Relaxed structures: ScNi2Ge2

Films of ScNi2Ge2 with (100) faces were cut to different thicknesses. Each has the bulk's composition, and bare surfaces. Indices refer to the conventional cell of the ordered crystal (I4/mmm). The in-plane lattice was held at the bulk's, and all atoms relaxed.

The (100) surface of ScNi2Ge2 (I4/mmm), 3.9 Å film, relaxed in r2SCAN (VASP):
10
Lattice="9.8222 0 0 0 3.8919 0 0 0 14.9279" pbc="T T F"
Ge 1.387 1.946 6.13
Ge 8.435 1.946 6.13
Ni 2.394 0 6.719
Ni 7.428 0 6.719
Sc 4.911 1.946 7.28
Sc 0 0 7.648
Ni 2.517 1.946 8.209
Ni 7.305 1.946 8.209
Ge 3.524 0 8.798
Ge 6.298 0 8.798

The (100) surface of ScNi2Ge2 (I4/mmm), 3.9 Å film, relaxed in PBEsol (VASP):
10
Lattice="9.8442 0 0 0 3.8589 0 0 0 14.9279" pbc="T T F"
Ge 1.369 1.929 6.133
Ge 8.476 1.929 6.133
Ni 2.406 0 6.721
Ni 7.438 0 6.721
Sc 4.922 1.929 7.269
Sc 0 0 7.659
Ni 2.516 1.929 8.207
Ni 7.328 1.929 8.207
Ge 3.554 0 8.795
Ge 6.291 0 8.795

The (100) surface of ScNi2Ge2 (I4/mmm), 5.8 Å film, relaxed in r2SCAN (VASP):
15
Lattice="9.8222 0 0 0 3.8919 0 0 0 16.8559" pbc="T T F"
Ge 1.258 1.946 6.257
Ge 8.564 1.946 6.257
Ni 2.331 0 6.653
Ni 7.491 0 6.653
Sc 4.911 1.946 6.757
Sc 0 0 8.428
Ge 3.686 0 8.428
Ge 6.137 0 8.428
Ni 2.309 1.946 8.428
Ni 7.513 1.946 8.428
Sc 4.911 1.946 10.099
Ni 2.331 0 10.203
Ni 7.491 0 10.203
Ge 1.258 1.946 10.599
Ge 8.564 1.946 10.599

The (100) surface of ScNi2Ge2 (I4/mmm), 5.8 Å film, relaxed in PBEsol (VASP):
15
Lattice="9.8442 0 0 0 3.8589 0 0 0 16.8559" pbc="T T F"
Ge 1.25 1.929 6.266
Ge 8.594 1.929 6.266
Ni 2.342 0 6.661
Ni 7.503 0 6.661
Sc 4.922 1.929 6.773
Sc 0 0 8.428
Ge 3.703 0 8.428
Ge 6.141 0 8.428
Ni 2.316 1.929 8.428
Ni 7.528 1.929 8.428
Sc 4.922 1.929 10.083
Ni 2.342 0 10.195
Ni 7.503 0 10.195
Ge 1.25 1.929 10.59
Ge 8.594 1.929 10.59

The (100) surface of ScNi2Ge2 (I4/mmm), 7.7 Å film, relaxed in r2SCAN (VASP):
20
Lattice="9.8222 0 0 0 3.8919 0 0 0 18.7838" pbc="T T F"
Ge 1.284 1.946 6.197
Ge 8.538 1.946 6.197
Ni 2.357 0 6.656
Ni 7.465 0 6.656
Sc 4.911 1.946 6.877
Sc 0 0 8.219
Ni 2.419 1.946 8.301
Ni 7.403 1.946 8.301
Ge 3.688 0 8.521
Ge 6.134 0 8.521
Ge 1.223 1.946 10.263
Ge 8.599 1.946 10.263
Ni 2.492 0 10.483
Ni 7.33 0 10.483
Sc 4.911 1.946 10.565
Sc 0 0 11.907
Ni 2.554 1.946 12.127
Ni 7.269 1.946 12.127
Ge 3.627 0 12.586
Ge 6.195 0 12.586

The (100) surface of ScNi2Ge2 (I4/mmm), 7.7 Å film, relaxed in PBEsol (VASP):
20
Lattice="9.8442 0 0 0 3.8589 0 0 0 18.7838" pbc="T T F"
Ge 1.276 1.929 6.21
Ge 8.568 1.929 6.21
Ni 2.373 0 6.666
Ni 7.471 0 6.666
Sc 4.922 1.929 6.89
Sc 0 0 8.236
Ni 2.421 1.929 8.308
Ni 7.423 1.929 8.308
Ge 3.704 0 8.529
Ge 6.14 0 8.529
Ge 1.218 1.929 10.255
Ge 8.626 1.929 10.255
Ni 2.501 0 10.476
Ni 7.343 0 10.476
Sc 4.922 1.929 10.548
Sc 0 0 11.894
Ni 2.549 1.929 12.118
Ni 7.296 1.929 12.118
Ge 3.646 0 12.574
Ge 6.198 0 12.574
